Crystal record: TiCo4Ga (F-43m)

This crystal was derived from ScCo4Ga (F-43m) by replacing Sc by Lu, then replacing Lu by Ti.

How was it computed?
Structure relaxed by r2SCAN in our DFT code. Also run on that structure: PBEsol+SOC (VASP). Relaxed separately: PBEsol (our DFT code).

Computing times, on virtual CPUs of a shared AMD EPYC server
Method | k-points | One run
r2SCAN (our DFT code) | 10×10×10 | 70 s on 1 CPU
PBEsol (our DFT code) | 10×10×10 | 54 s on 1 CPU
PBEsol+SOC (VASP) | 10×10×10 | not given
r2SCAN (our DFT code, second run) | 10×10×10 | 57 s on 1 CPU
mBEEF (VASP) | 10×10×10 | not given
PBEsol+DMFT (w2dynamics) | 16×16×16 | not given
One run is the wall time to compute the 6-atom cell from scratch, at fixed geometry with those k-points, plus any analysis of its bands, orbitals and charges, which differs between methods. DMFT's k-points and times are for primitive cells, which can have fewer atoms, and one run covers its bands and all the iterations of its loop.

r2SCAN tends to overstate a metal's moments. The density of states is a broadened average over interpolated bands, and can be 20% or more from the value at the Fermi level itself. Bulk TiCo4Ga was computed with parallel spins. At its relaxed geometry under PBEsol, the lower of two antiparallel starts ends within 15 meV per magnetic atom, so the true order is left open. That test may not hold for r2SCAN, which finds much larger moments.

Where are the atoms?
data_TiCo4Ga
_symmetry_space_group_name_H-M 'F-43m'
_symmetry_Int_Tables_number 216
_cell_length_a 6.664
_cell_length_b 6.664
_cell_length_c 6.664
_cell_angle_alpha 90
_cell_angle_beta 90
_cell_angle_gamma 90
loop_
_atom_site_label
_atom_site_fract_x
_atom_site_fract_y
_atom_site_fract_z
Ti1 0 0 0
Co1 0.1253 0.1253 0.6253
Ga1 0.25 0.25 0.25

What does the calculation predict?
Property | Method and value
Formation energy (eV/atom) | PBEsol gives −0.251
Spin moment per atom (μB) | PBEsol gives 0.30, PBEsol+SOC gives 0.55
Volume per atom (Å³) | PBEsol gives 11.58
Bulk modulus (GPa) | PBEsol gives 179
Density of states at E_F (states/eV per atom) | PBEsol gives 1.31, PBEsol+SOC gives 1.37
Shear modulus (GPa) | PBEsol gives 77

LDA in the program VASP disagrees on the spin moment per atom, giving 0.00 μB. The machine-learned potential SevenNet-0 disagrees on the shear modulus, giving 47 GPa. The hybrid HSE06 in our DFT code has no result, as its electronic state failed the program's own checks. Dynamical mean-field theory (PBEsol+DMFT in w2dynamics; U = 7.3 eV and J = 0.88 eV on Co d; U = 3.7 eV and J = 0.57 eV on Ti d) describes the paramagnet at 600 K. Such results depend on U and J. The paramagnet is a Fermi liquid. It has a mass enhancement of 1.6 and no large unscreened d moment.

What is known of its stability?
At 0 K, r2SCAN finds no imaginary vibration at the zone centre.